Tetragonal Cs2PbCl5Br from first principles

Cs2PbCl5Br was derived from Cs2GeCl5Br (I4mm) by replacing Ge by Pb.

The geometry is from r2SCAN (VASP, 500 eV cutoff) under symmetry constraints. Values from the hybrid HSE06 (VASP) and PBEsol (GPAW) follow a separate relaxation.

Computing times, on virtual CPUs of a shared Intel Xeon server
Method | k-points | One run
r2SCAN (VASP) | 5×5×5 | not given
r2SCAN (GPAW) | 5×5×5 | 3.9 min on 6 CPUs
PBEsol (GPAW) | 5×5×5 | 2.8 min on 2 CPUs
r2SCAN+D3(BJ) (GPAW) | 5×5×5 | 9.2 min on 4 CPUs
mBEEF (VASP) | 5×5×5 | not given
DD-RSH-CAM (VASP) | 3×3×3 | not given
HSE06 (VASP) | 2×2×2 | not given
One run is the wall time to compute the 9-atom cell from scratch, at fixed geometry with those k-points, plus any analysis of its bands, orbitals and charges, which differs between methods. One run of DD-RSH-CAM (VASP) leaves out the run for its permittivity. Semilocal runs correct the energies, forces and stresses of HSE06 (VASP) for a coarse k-mesh, and a single run's time leaves them out.

Spin-orbit coupling is left out of the properties listed below, though the crystal holds Pb. The formation energy's elemental references include the Br2 molecule. The HSE06 k-mesh is coarse, which can put its gap about 0.05 eV off.

Property | r2SCAN | HSE06 | PBEsol
Band gap (eV) | 1.35 | 2.42 | 1.00
Formation energy (eV/atom) | −1.568 | −1.395 | −1.407
Volume per atom (Å³) | 33.51 | 35.17 | 32.08
Bulk modulus (GPa) | 12 | n/a | 11
Harmonic-mean electron mass (m_e) | 0.485 | 0.567 | 0.399
Shear modulus (GPa) | 6 | n/a | 6

In r2SCAN the gap is direct; the valence edge is mainly Br p and Cl p; the conduction edge is mainly Cl p and Pb s. The hybrid DD-RSH-CAM in the program VASP disagrees on the band gap, giving 3.49 eV.

At 0 K, PBEsol finds no imaginary vibration at the zone centre.

The crystal is tetragonal (I4mm). Its primitive cell in POSCAR format:
Cs2PbCl5Br
1.0
5.2452 0 5.3618
5.2452 0 -5.3618
-5.2452 5.3618 0
Cl Pb Br Cs
5 1 1 2
Direct
0.992 0.992 0
0.9892 0.5119 0
0.9892 0.9892 0.4772
0.5119 0.9892 0
0.5119 0.5119 0.5228
0.7499 0.7499 0
0.4936 0.4936 0
0.5001 0.0001 0.5
0.0001 0.5001 0.5

Pb has 1 Br at 2.69 and 5 Cl at 2.54 to 2.56 Å.